Crystal record: RbLi3I4 (Pm-3m)

RbLi3I4 was built from RbI (Fm-3m) by replacing 75% of the Rb by Li in an ordered pattern.

We optimised the atoms and lattice with plane-wave PBEsol in VASP, keeping the symmetry. We then ran the hybrid HSE06@PBE (GPAW) on the result. For comparison we relaxed it with the machine-learned potential PET-OMAD-S.

Computing times, on virtual CPUs of a shared server
Method | k-points | One run
PBEsol (VASP) | 3×3×3 | not given
r2SCAN (Quantum ESPRESSO) | 3×3×3 | 7.3 min on 1 CPU
HSE06@PBE (GPAW) | 2×2×2 | not given
PET-OMAD-S | n/a | under 1 s on 1 CPU
One run is the wall time to compute the 8-atom cell from scratch, at fixed geometry with those k-points, plus any analysis of its bands, orbitals and charges, which differs between methods.

A machine-learned potential finds that this structure, once disturbed, distorts and gains at least 117 meV per atom. Spin-orbit coupling is left out of the properties listed below, though the crystal holds I. The formation energy's elemental references include the I2 molecule.

The crystal is cubic (Pm-3m). Its primitive cell in POSCAR format:
RbLi3I4
1.0
-6.4667 0 0
0 0 6.4667
0 6.4667 0
Li Rb I
3 1 4
Direct
0 0 0
0 0.5 0.5
0.5 0 0.5
0.5 0.5 0
0.5 0.5 0.5
0.5 0 0
0 0.5 0
0 0 0.5

Rb has 6 I at 3.23 Å; Li has 6 I at 3.23 Å.

Property | Method and value
Band gap (eV) | PBEsol gives 3.32, HSE06@PBE gives 4.29
Formation energy (eV/atom) | PBEsol gives −1.286, PET-OMAD-S gives −1.253
Volume per atom (Å³) | PBEsol gives 33.80, PET-OMAD-S gives 33.98
Bulk modulus (GPa) | PBEsol gives 17, PET-OMAD-S gives 18
Harmonic-mean electron mass (m_e) | PBEsol gives 0.311
Harmonic-mean hole mass (m_e) | PBEsol gives 0.72

In PBEsol the gap is direct in this ordered cell; the valence edge is mainly I p; the conduction edge is mainly I s and Li s.

At 0 K, PBEsol finds it unstable, with imaginary vibration at the zone centre (down to 97i cm⁻¹).